CdSiCS (P3m1)

The starting structure is that of AlN (P6_3mc), with N replaced by equal parts of C and S and Al replaced by equal parts of Cd and Si in one ordered arrangement.

Method
PBEsol: plane-wave DFT (VASP), gave the structure
MACE-MPA-0: machine-learned potential, relaxed for itself
BLYP: plane-wave DFT (Quantum ESPRESSO), at the PBEsol geometry

Computing times, on virtual CPUs of a shared server
Method | k-points | One run
PBEsol (VASP) | 12×12×6 | not given
BLYP (Quantum ESPRESSO) | 12×12×6 | 2 min on 1 CPU
r2SCAN (VASP) | 12×12×6 | not given
MACE-MPA-0 | n/a | under 1 s on 1 CPU
One run is the wall time to compute the 4-atom cell from scratch, at fixed geometry with those k-points, plus any analysis of its bands, orbitals and charges, which differs between methods.

A machine-learned potential finds that this structure, once disturbed, distorts and gains at least 61 meV per atom. The density of states is a broadened average over interpolated bands, and can be 20% or more from the value at the Fermi level itself. The formation energy's elemental references include diamond-cubic C and the S8 molecule. The Fermi velocity is from interpolated bands, which at times puts it 10 to 20% too low.

Properties
Property | Method and value
Formation energy (eV/atom) | PBEsol gives 0.537, MACE-MPA-0 gives 0.433
Volume per atom (Å³) | PBEsol gives 18.01, MACE-MPA-0 gives 18.79
Density of states at E_F (states/eV per atom) | PBEsol gives 0.43, BLYP gives 0.43
Mean Fermi velocity (10⁵ m/s) | PBEsol gives 3.2, BLYP gives 2.8

It has no band gap in PBEsol.

Stability
At 0 K, MACE-MPA-0 finds it unstable against strain. In PBEsol it is unstable against its elements.

Structure
The crystal is trigonal (P3m1). Its primitive cell in extended XYZ format, in Å:
4
Lattice="3.6433 0 0 -1.8216 3.1552 0 0 0 6.2675" pbc="T T T"
C 1.822 1.052 2.184
Si 1.822 1.052 0.451
S 0 0 5.592
Cd 0 0 2.804